Relaxed structures: ScGaO3

In ScGaO3, one Sc atom in 8 was replaced by Ti or Zn. All runs used one cell of 40 atoms, in which the atoms and the lattice relaxed.

Ti substituting for Sc in ScGaO3 (R3c), 1 in 8, spin-polarized, relaxed in PBEsol (VASP):
{"group": "R3", "cell": {"a": 10.328, "c": 13.752}, "sites": [["Ga", "3a", 0, 0, 0.1441], ["Ga", "3a", 0, 0, 0.6447], ["Ga", "9b", 0.0018, 0.5001, 0.1443], ["Ga", "9b", 0.1665, 0.3345, 0.9787], ["O", "9b", 0.0221, 0.6767, 0.582], ["O", "9b", 0.0223, 0.3435, 0.0826], ["O", "9b", 0.0228, 0.8442, 0.0827], ["O", "9b", 0.0234, 0.1782, 0.5825], ["O", "9b", 0.1527, 0.0094, 0.2508], ["O", "9b", 0.1543, 0.4771, 0.5821], ["O", "9b", 0.157, 0.1437, 0.7485], ["O", "9b", 0.1611, 0.6771, 0.0816], ["Sc", "3a", 0, 0, 0.8585], ["Sc", "9b", 0.0003, 0.5006, 0.3583], ["Sc", "9b", 0.1671, 0.8325, 0.192], ["Ti", "3a", 0, 0, 0.3543]]}

Zn substituting for Sc in ScGaO3 (R3c), 1 in 8, spin-polarized, relaxed in PBEsol (VASP):
{"group": "R3", "cell": {"a": 10.327, "c": 13.717}, "sites": [["Ga", "3a", 0, 0, 0.1482], ["Ga", "3a", 0, 0, 0.6451], ["Ga", "9b", 0.002, 0.5008, 0.144], ["Ga", "9b", 0.1679, 0.8312, 0.979], ["O", "9b", 0.0227, 0.3447, 0.0825], ["O", "9b", 0.0232, 0.8446, 0.0829], ["O", "9b", 0.0234, 0.678, 0.5816], ["O", "9b", 0.024, 0.178, 0.5823], ["O", "9b", 0.1532, 0.4772, 0.5825], ["O", "9b", 0.1552, 0.0109, 0.248], ["O", "9b", 0.1564, 0.1437, 0.7487], ["O", "9b", 0.1573, 0.6782, 0.0806], ["Sc", "3a", 0, 0, 0.8596], ["Sc", "9b", 0.167, 0.833, 0.6921], ["Sc", "9b", 0.1677, 0.8316, 0.1922], ["Zn", "3a", 0, 0, 0.3582]]}
